Relaxed structures: In2Ga2N3As

One point defect at a time was put into In2Ga2N3As: N vacancy (site 3 of 3); As vacancy. The perfect cell has 32 atoms. Its lattice was held, and the atoms relaxed.

In2Ga2N3As (Pm), relaxed in PBE (VASP):
{"group": "Pm", "cell": {"a": 5.862, "b": 3.582, "c": 6.288, "beta": 90.51}, "sites": [["As", "1a", 0.3783, 0, 0.1584], ["Ga", "1a", 0.5261, 0, 0.7942], ["Ga", "1b", 0.5204, 0.5, 0.3748], ["In", "1a", 0.9358, 0, 0.1664], ["In", "1b", 0.0174, 0.5, 0.6683], ["N", "1a", 0.8637, 0, 0.8184], ["N", "1b", 0.4048, 0.5, 0.6675], ["N", "1b", 0.8535, 0.5, 0.352]]}

A neutral N vacancy (site 3 of 3) in In2Ga2N3As (Pm), 32-atom cell, spin-polarized, relaxed in PBE (VASP):
31
Lattice="-5.8341 0 -6.2612 5.8899 0 -6.3137 5.862 -7.1637 -0.0263" pbc="T T T"
As 2.232 -3.575 -11.74
In -0.285 -0.009 -11.528
N 5 -5.373 -10.439
Ga 3.05 -5.373 -10.32
Ga 3.092 -1.834 -10.288
N 2.417 -5.373 -8.448
In 5.879 -5.373 -8.427
N 2.414 -1.924 -8.437
In 0.163 -1.754 -8.379
Ga 3.192 -0.167 -7.732
Ga 3.093 -7.103 -7.594
Ga 3.093 -3.643 -7.594
N 5.069 -7.161 -7.43
N 5.069 -3.584 -7.43
N -0.705 -3.537 -7.411
As 2.204 -0.007 -5.453
In 5.454 -7.142 -5.229
As 2.292 -7.031 -5.199
As 2.292 -3.714 -5.199
In -0.312 -3.573 -5.241
In 5.454 -3.604 -5.229
N -0.842 -1.808 -4.068
N 5.02 -1.774 -4.094
N 5.002 -5.373 -4.014
Ga 3.064 -1.748 -4
Ga 3.055 -5.373 -3.397
In 6.003 -5.373 -2.077
In 0.135 -1.828 -2.091
N 2.387 -1.658 -2.149
Ga 3.164 -3.415 -1.445
N -0.733 -0.044 -1.123

A neutral As vacancy in In2Ga2N3As (Pm), 32-atom cell, relaxed in PBE (VASP):
31
Lattice="-5.8341 0 -6.2612 5.8899 0 -6.3137 5.862 -7.1637 -0.0263" pbc="T T T"
As 2.28 -3.335 -11.55
In -0.199 0 -11.485
N 5.082 -5.365 -10.386
Ga 3.114 -5.266 -10.267
Ga 3.031 -1.361 -10.227
N 2.396 -5.381 -8.4
In 6.007 -5.354 -8.384
N 8.269 -5.399 -8.369
In 0.145 -1.81 -8.357
N 2.407 -1.765 -8.343
Ga -2.711 0 -7.838
Ga 3.11 -3.56 -7.594
N 5.087 -3.574 -7.45
Ga 3.134 0 -7.514
N -0.775 -3.59 -7.424
N -0.824 0 -7.426
As 2.252 -3.829 -5.263
In 5.5 -3.626 -5.261
In -0.312 0 -5.26
In -0.362 -3.538 -5.234
As 2.272 0 -5.249
N 4.972 -5.42 -4.117
N 5.054 -1.799 -4.098
N -0.89 -1.744 -4.091
Ga 3.086 -1.898 -3.98
Ga 3.003 -5.803 -3.939
In 5.941 -5.38 -2.127
In 0.079 -1.783 -2.101
N 2.368 -1.782 -2.112
Ga 3.082 -3.604 -1.307
N -0.74 0 -1.081
